Crystal record: BaOs2O6 (P-31m)

BaOs2O6 was built from SrRu2O6 (P-31m) by replacing Ru by Os, then replacing Sr by Ba.

We optimised the atoms and lattice with plane-wave PBEsol in our DFT code, keeping the symmetry. For comparison we relaxed it with the hybrid HSE06 (our DFT code) and the machine-learned potential SevenNet-l3i5.

Computing times, on virtual CPUs of a shared AMD EPYC server
Method | k-points | One run
PBEsol (our DFT code) | 7×7×6 | 26 s on 1 CPU
r2SCAN (VASP) | 7×7×6 | not given
HSE06 (our DFT code) | 7×7×6 | 49 s on 6 CPUs
HSE12 (our DFT code) | 7×7×6 | 46 s on 6 CPUs
SevenNet-l3i5 | n/a | under 1 s on 1 CPU
One run is the wall time to compute the 9-atom cell from scratch, at fixed geometry with those k-points, plus any analysis of its bands, orbitals and charges, which differs between methods.

HSE06 tends to make a metal's bands too wide and its moments too large, so a GGA is often nearer to measurement. The density of states is a broadened average over interpolated bands, and can be 20% or more from the value at the Fermi level itself. A review of the runs doubts the band gap from HSE06 (our DFT code), as a threshold in the analysis may have set a very small gap to zero, or decided whether a gap counts as direct.

The crystal is trigonal (P-31m). Its primitive cell in POSCAR format:
BaOs2O6
1.0
5.3316 0 0
-2.6658 4.6173 0
0 0 5.4452
O Ba Os
6 1 2
Direct
0.3862 0 0.3124
0.6138 0 0.6876
0 0.3862 0.3124
0 0.6138 0.6876
0.6138 0.6138 0.3124
0.3862 0.3862 0.6876
0 0 0
0.3333 0.6667 0.5
0.6667 0.3333 0.5

At 0 K, PBEsol finds no imaginary vibration at the zone centre, though HSE06 finds it unstable, with imaginary vibration at the zone centre (down to 138i cm⁻¹).

Formation energy (eV/atom): PBEsol gives −1.537, HSE06 gives −1.340, SevenNet-l3i5 gives −1.497
Volume per atom (Å³): PBEsol gives 14.89, HSE06 gives 15.03, SevenNet-l3i5 gives 15.59
Bulk modulus (GPa): PBEsol gives 98, HSE06 gives 103, SevenNet-l3i5 gives 83
Density of states at E_F (states/eV per atom): PBEsol gives 0.53, HSE06 gives 0.27
Shear modulus (GPa): PBEsol gives 31, HSE06 gives 23, SevenNet-l3i5 gives 29
Debye temperature from elasticity (K): PBEsol gives 274, HSE06 gives 238, SevenNet-l3i5 gives 267

It has no band gap in PBEsol, and the states at the Fermi level are mainly Os d and O p. It has none in HSE06 either.